Relaxed structures: Hf2SSeTe2

Biaxial strain was applied to Hf2SSeTe2 in the (100) plane. Positive strain is tensile. Indices refer to the conventional cell of the ordered crystal (Cm). The atoms and the rest of the lattice relaxed, so that the only stress is the imposed one.

Hf2SSeTe2 (Cm), -1% biaxial strain in the (100) plane, relaxed in PBE+D3(BJ):
{"group": "Cm", "cell": {"a": 26.408, "b": 3.724, "c": 6.459, "beta": 102.78}, "sites": [["Hf", "2a", 0.2465, 0, 0.2518], ["Hf", "2a", 0.2483, 0.5, 0.7695], ["Hf", "2a", 0.4944, 0.5, 0.9811], ["Hf", "2a", 0.4955, 0, 0.4829], ["S", "2a", 0.1942, 0.5, 0.0464], ["S", "2a", 0.4423, 0.5, 0.2667], ["Se", "2a", 0.0572, 0, 0.7066], ["Se", "2a", 0.4339, 0, 0.7598], ["Te", "2a", 0.0688, 0.5, 0.213], ["Te", "2a", 0.1766, 0, 0.5315], ["Te", "2a", 0.3199, 0.5, 0.4942], ["Te", "2a", 0.3224, 0, 0.9965]]}

Hf2SSeTe2 (Cm), -2% biaxial strain in the (100) plane, relaxed in PBE+D3(BJ):
{"group": "Cm", "cell": {"a": 26.499, "b": 3.687, "c": 6.394, "beta": 102.52}, "sites": [["Hf", "2a", 0.2465, 0, 0.2528], ["Hf", "2a", 0.2483, 0.5, 0.7695], ["Hf", "2a", 0.4944, 0.5, 0.9808], ["Hf", "2a", 0.4955, 0, 0.4827], ["S", "2a", 0.1937, 0.5, 0.0465], ["S", "2a", 0.4419, 0.5, 0.2664], ["Se", "2a", 0.0576, 0, 0.7063], ["Se", "2a", 0.4336, 0, 0.7594], ["Te", "2a", 0.0692, 0.5, 0.2126], ["Te", "2a", 0.1762, 0, 0.5317], ["Te", "2a", 0.3203, 0.5, 0.4944], ["Te", "2a", 0.3227, 0, 0.997]]}

Hf2SSeTe2 (Cm), -3% biaxial strain in the (100) plane, relaxed in PBE+D3(BJ):
{"group": "Cm", "cell": {"a": 26.589, "b": 3.649, "c": 6.329, "beta": 102.29}, "sites": [["Hf", "2a", 0.2465, 0, 0.2535], ["Hf", "2a", 0.2483, 0.5, 0.7694], ["Hf", "2a", 0.4945, 0.5, 0.9808], ["Hf", "2a", 0.4956, 0, 0.4825], ["S", "2a", 0.1932, 0.5, 0.0464], ["S", "2a", 0.4414, 0.5, 0.2662], ["Se", "2a", 0.058, 0, 0.7062], ["Se", "2a", 0.4333, 0, 0.759], ["Te", "2a", 0.0696, 0.5, 0.2122], ["Te", "2a", 0.1758, 0, 0.532], ["Te", "2a", 0.3208, 0.5, 0.4945], ["Te", "2a", 0.3231, 0, 0.9974]]}

Hf2SSeTe2 (Cm), -3% biaxial strain in the (100) plane, other dimensions held, relaxed in PBE+D3(BJ):
{"group": "Cm", "cell": {"a": 26.276, "b": 3.649, "c": 6.329, "beta": 102.66}, "sites": [["Hf", "2a", 0.2462, 0, 0.2517], ["Hf", "2a", 0.2483, 0.5, 0.7685], ["Hf", "2a", 0.4945, 0.5, 0.9819], ["Hf", "2a", 0.4958, 0, 0.4838], ["S", "2a", 0.1922, 0.5, 0.0431], ["S", "2a", 0.4409, 0.5, 0.2662], ["Se", "2a", 0.0589, 0, 0.7094], ["Se", "2a", 0.4326, 0, 0.7581], ["Te", "2a", 0.0703, 0.5, 0.2144], ["Te", "2a", 0.1751, 0, 0.5298], ["Te", "2a", 0.3213, 0.5, 0.4946], ["Te", "2a", 0.3238, 0, 0.9986]]}
